Relaxed structures: Cu4NH

Biaxial strain was applied to Cu4NH in the (001) plane. Positive strain is tensile. The atoms and the rest of the lattice relaxed, so that the only stress is the imposed one.

Cu4NH (P-43m), -2.4% biaxial strain in the (001) plane, relaxed in PBEsol (VASP):
{"group": "P-42m", "cell": {"a": 3.896, "c": 4.166}, "sites": [["Cu", "4n", 0.2613, 0.2613, 0.7263], ["H", "1b", 0.5, 0.5, 0.5], ["N", "1a", 0, 0, 0]]}

Cu4NH (P-43m), -1.2% biaxial strain in the (001) plane, relaxed in PBEsol (VASP):
{"group": "P-42m", "cell": {"a": 3.944, "c": 4.08}, "sites": [["Cu", "4n", 0.2638, 0.2638, 0.7305], ["H", "1b", 0.5, 0.5, 0.5], ["N", "1a", 0, 0, 0]]}

Cu4NH (P-43m), +1.2% biaxial strain in the (001) plane, relaxed in PBEsol (VASP):
{"group": "P-42m", "cell": {"a": 4.04, "c": 3.91}, "sites": [["Cu", "4n", 0.2672, 0.2672, 0.7376], ["H", "1b", 0.5, 0.5, 0.5], ["N", "1a", 0, 0, 0]]}

Cu4NH (P-43m), +2.4% biaxial strain in the (001) plane, relaxed in PBEsol (VASP):
{"group": "P-42m", "cell": {"a": 4.088, "c": 3.829}, "sites": [["Cu", "4n", 0.2671, 0.2671, 0.7381], ["H", "1b", 0.5, 0.5, 0.5], ["N", "1a", 0, 0, 0]]}

Cu4NH (P-43m), +2.4% biaxial strain in the (001) plane, other dimensions held, relaxed in PBEsol (VASP):
{"group": "P-42m", "cell": {"a": 4.088, "c": 3.992}, "sites": [["Cu", "4n", 0.265, 0.265, 0.7368], ["H", "1b", 0.5, 0.5, 0.5], ["N", "1a", 0, 0, 0]]}
